Crystal record: Eu3Pd4Ge2Si2 (Immm)

The starting structure is that of La3Pd4Si4 (Immm), with La replaced by Eu, and the Si on one of its sites replaced by Ge.

VASP relaxed the atoms and the lattice in PBE+U, with PBE PAW potentials (Si, Ge_d, Pd, Eu), a 520 eV cutoff, Gaussian smearing of 0.1 eV, U = 6 eV on Eu f and 6×6×6 k-points along the computed cell's own vectors. The spins are collinear and spin–orbit coupling is left out, so no moment has an orbital part. An atom's moment is the part within a sphere round it, so the atoms' moments needn't add up to the cell's. In a test, a search of spin orders like the one below ended with antiparallel spins for three in four known antiferromagnets, and with parallel ones for seven in eight ferromagnets.

Computing times, on virtual CPUs of a shared Intel Xeon server
Method | k-points | Work | Runs | Total CPU time
PBE+U (VASP) | 6×6×6 | 1 cell of 11 atoms, relaxed | 8 | 120 h
A total includes any relaxation, mostly from another method's geometry, and further runs for band edges, spin states, other properties or references, whose cells and meshes can differ.

The PBE+U formation energy is against the pure elements, each relaxed by the same method, and has no fitted corrections. In a test on known compounds, such values lay typically 0.05 eV per atom from measured enthalpies, and over 0.18 in one case of ten. It doesn't show whether the crystal is stable against other compounds.

The crystal is orthorhombic (Immm). Its 11-atom cell in POSCAR format:
Eu3Pd4Ge2Si2
1.0
-4.4381 0 0
0 4.3034 0
2.219 -2.1517 -12.4004
Si Ge Pd Eu
2 2 4 3
Direct
0.9528 0.4528 0.9057
0.0472 0.5472 0.0943
0.8023 0.8023 0.6046
0.1977 0.1977 0.3954
0.7477 0.2477 0.4955
0.0949 0.0949 0.1898
0.9051 0.9051 0.8102
0.2523 0.7523 0.5045
0.3555 0.3555 0.7111
0.6445 0.6445 0.2889
0.5 0 0

Spin moments in μB, in the same order of atoms:
PBE+U: −0.01 −0.01 0.00 0.00 0.02 0.00 0.00 0.02 6.72 6.72 6.71

Property | Method and value
Net spin moment of the 11-atom cell | PBE+U gives 21.44 μB
Formation energy | PBE+U gives −0.726 eV/atom
Volume | PBE+U gives 21.53 Å³ per atom

In PBE+U the state given has parallel spins, and no gap or one of under 0.1 eV. Its spins started with sizes of 7 μB on Eu. The crystal was first relaxed from a start with parallel spins, and two other patterns of signs were then tried at that geometry. The first state is the one given. The nearest other had antiparallel spins that cancel, and lay 4 meV per atom of Eu above it. So small a difference leaves the true order open. The relaxation kept the symmetry of the atoms and their starting spins. Any distortions of under 0.02 Å were then averaged out.